Crystal record: NiTeMoO6 (P21212)

NiTeMoO6 was modelled from CoTeMoO6 (P21212) by replacing Co by Ni.

Our DFT code relaxed the cell in r2SCAN+rVV10, with our DFT code's soft PAW datasets, plane waves to 500 eV, Gaussian smearing of 0.02 eV. That geometry also served for G0W0@r2SCAN (VASP). A copy was also relaxed with rVV10 (our DFT code).

Computing times, on virtual CPUs of a shared Intel Xeon server
Method | k-points | One run
r2SCAN+rVV10 (our DFT code) | 4×4×3 | 1.8 min on 4 CPUs
r2SCAN+rVV10 (VASP) | 4×4×3 | not given
rVV10 (our DFT code) | 4×4×3 | 3.2 min on 2 CPUs
TASK (VASP) | 4×4×3 | not given
r2SCAN (our DFT code) | 4×4×3 | 3.7 min on 1 CPU
r2SCANh (VASP) | 2×2×1 | not given
HSE06 (our DFT code) | 2×2×1 | 2.1 min on 1 CPU
G0W0@r2SCAN (VASP) | 2×2×1 | not given
evGW@r2SCAN (VASP) | 2×2×1 | not given
PBEsol+DMFT (w2dynamics) | 8×6×4 | not given
One run is the wall time to compute the 18-atom cell from scratch, at fixed geometry with those k-points, plus any analysis of its bands, orbitals and charges, which differs between methods. DMFT's k-points and times are for primitive cells, which can have fewer atoms, and one run covers its bands and all the iterations of its loop.

The G0W0@r2SCAN gap is rough, as its basis and k-mesh aren't fully converged. Spin-orbit coupling is left out of the properties listed below, though the crystal holds Te. Bulk NiTeMoO6 was computed with parallel spins. At its relaxed geometry under rVV10, one antiparallel start ends about 15 meV per magnetic atom lower, so the moment, gap and stability given are not the ground state's.

data_NiTeMoO6
_symmetry_space_group_name_H-M 'P21212'
_symmetry_Int_Tables_number 18
_cell_length_a 4.965
_cell_length_b 5.277
_cell_length_c 8.76
_cell_angle_alpha 90
_cell_angle_beta 90
_cell_angle_gamma 90
loop_
_atom_site_label
_atom_site_fract_x
_atom_site_fract_y
_atom_site_fract_z
O1 0.3552 0.2192 0.4266
O2 0.2324 0.3299 0.1043
O3 0.7734 0.1692 0.2055
Ni1 0 0 0.0389
Mo1 0.5 0 0.309
Te1 0 0.5 0.2438

Property | r2SCAN+rVV10 | G0W0@r2SCAN | rVV10
Band gap (eV) | 2.42 | 3.90 | 1.28
Formation energy (eV/atom) | −1.594 | n/a | −1.517
Spin moment per atom (μB) | 0.22 | n/a | 0.22
Volume per atom (Å³) | 12.75 | n/a | 13.29

In r2SCAN+rVV10 the valence edge is mainly Ni d and O p; the conduction edge is mainly Mo d and Ni d. evGW@r2SCAN tends to overestimate gaps. The self-consistent evGW@r2SCAN in the program VASP gives a band gap of 4.97 eV. Dynamical mean-field theory (PBEsol+DMFT in w2dynamics; U = 8.9 eV and J = 0.93 eV on Ni d; a static U of 8 eV on O p and 2 eV on Te p) describes the paramagnet at 600 K. Such results depend on U and J, and a gap is typically 0.6 eV off. The paramagnet is an insulator, whose states are 37% Ni d just below the gap and 0% just above. It has a gap of about 2.8 eV and unscreened d moments of up to 1.9 μB.

At 0 K, rVV10 finds no imaginary vibration at the zone centre.